Crystal record: ZrPtSb (Pnma)

ZrPtSb was derived from ZrPdSb (Pnma) by replacing Pd by Pt.

The DFT code relaxed the cell in PBEsol, with the DFT code's soft PAW datasets, plane waves to 420 eV, Gaussian smearing of 0.1 eV. A copy was also relaxed with the hybrid HSE06, the machine-learned potential PET-OMat-S and r2SCAN.

Computing times, on virtual CPUs of a shared AMD EPYC server
Method | k-points | One run
PBEsol | 5×8×4 | 65 s on 1 CPU
r2SCAN | 5×8×4 | 55 s on 1 CPU
HSE06 | 5×8×4 | 54 s on 8 CPUs
PET-OMat-S | n/a | under 1 s on 1 CPU
One run is the wall time to compute the 12-atom cell from scratch, at fixed geometry with those k-points, plus any analysis of its bands, orbitals and charges, which differs between methods.

HSE06 tends to make a metal's bands too wide and its moments too large, so a GGA is often nearer to measurement. The density of states is a broadened average over interpolated bands, and can be 20% or more from the value at the Fermi level itself.

The crystal is orthorhombic (Pnma). Its primitive cell in POSCAR format:
ZrPtSb
1.0
6.7525 0 0
0 4.298 0
0 0 8.0295
Zr Pt Sb
4 4 4
Direct
0.5045 0.25 0.689
0.4955 0.75 0.311
0.9955 0.75 0.189
0.0045 0.25 0.811
0.694 0.25 0.0902
0.306 0.75 0.9098
0.806 0.75 0.5902
0.194 0.25 0.4098
0.792 0.25 0.4048
0.208 0.75 0.5952
0.708 0.75 0.9048
0.292 0.25 0.0952

Property | PBEsol | HSE06 | PET-OMat-S | r2SCAN
Formation energy (eV/atom) | −0.794 | −0.946 | −0.755 | −0.836
Volume per atom (Å³) | 19.42 | 19.59 | 20.01 | 20.14
Bulk modulus (GPa) | n/a | n/a | 143 | 144
Density of states within 0.4 eV of E_F (states/eV per atom) | 0.58 | 0.39 | n/a | 0.60
Shear modulus (GPa) | n/a | n/a | 40 | 30
Debye temperature from elasticity (K) | n/a | n/a | 233 | 204
Highest phonon at Γ (cm⁻¹) | n/a | n/a | 208 | 195

It has no band gap in PBEsol, and the states at the Fermi level are mainly Zr d. It has none in HSE06 either.

At 0 K, r2SCAN finds no imaginary vibration at the zone centre.